Hexagonal Ti3Nb3GeSi2 from first principles

The starting structure is a calculated one from the Open Quantum Materials Database.

How was it computed?
Our DFT code relaxed the cell in r2SCAN, with our DFT code's soft PAW datasets, plane waves to 500 eV, Gaussian smearing of 0.1 eV. That geometry also served for the hybrid HSE06 (our DFT code). A copy was also relaxed with PBEsol (our DFT code).

Computing times, on virtual CPUs of a shared Intel Xeon server
Method | k-points | One run
r2SCAN (our DFT code) | 6×6×10 | 92 s on 1 CPU
r2SCAN (VASP) | 6×6×10 | not given
PBEsol (our DFT code) | 6×6×10 | 71 s on 1 CPU
r2SCAN+D3(BJ) (our DFT code) | 6×6×10 | 56 s on 1 CPU
HSE06 (our DFT code) | 6×6×10 | 1.7 min on 8 CPUs
One run is the wall time to compute the 9-atom cell from scratch, at fixed geometry with those k-points, plus any analysis of its bands, orbitals and charges, which differs between methods.

HSE06 tends to make a metal's bands too wide and its moments too large, so a GGA is often nearer to measurement. The density of states is a broadened average over interpolated bands, and can be 20% or more from the value at the Fermi level itself.

What does the calculation predict?
Property | r2SCAN | HSE06 | PBEsol
Formation energy (eV/atom) | −0.691 | n/a | −0.690
Volume per atom (Å³) | 16.06 | n/a | 15.72
Bulk modulus (GPa) | n/a | n/a | 178
Density of states at E_F (states/eV per atom) | 0.75 | 0.45 | 0.83
Shear modulus (GPa) | n/a | n/a | 88

It has no band gap in r2SCAN, and the states at the Fermi level are mainly Ti d and Nb d. It has none in HSE06 either.

What is known of its stability?
At 0 K, PBEsol finds no imaginary vibration at the zone centre.

Where are the atoms?
The crystal is hexagonal (P-62m). Its primitive cell in JSON:
{"lattice_angstrom": [[6.8499, 0.0, 0.0], [-3.425, 5.9322, 0.0], [0.0, 0.0, 3.5566]], "species": ["Si", "Si", "Ti", "Ti", "Ti", "Ge", "Nb", "Nb", "Nb"], "fractional": [[0.6667, 0.3333, 0.0], [0.3333, 0.6667, 0.0], [0.0, 0.742, 0.0], [0.742, 0.0, 0.0], [0.258, 0.258, 0.0], [0.0, 0.0, 0.5], [0.0, 0.4176, 0.5], [0.4176, 0.0, 0.5], [0.5824, 0.5824, 0.5]]}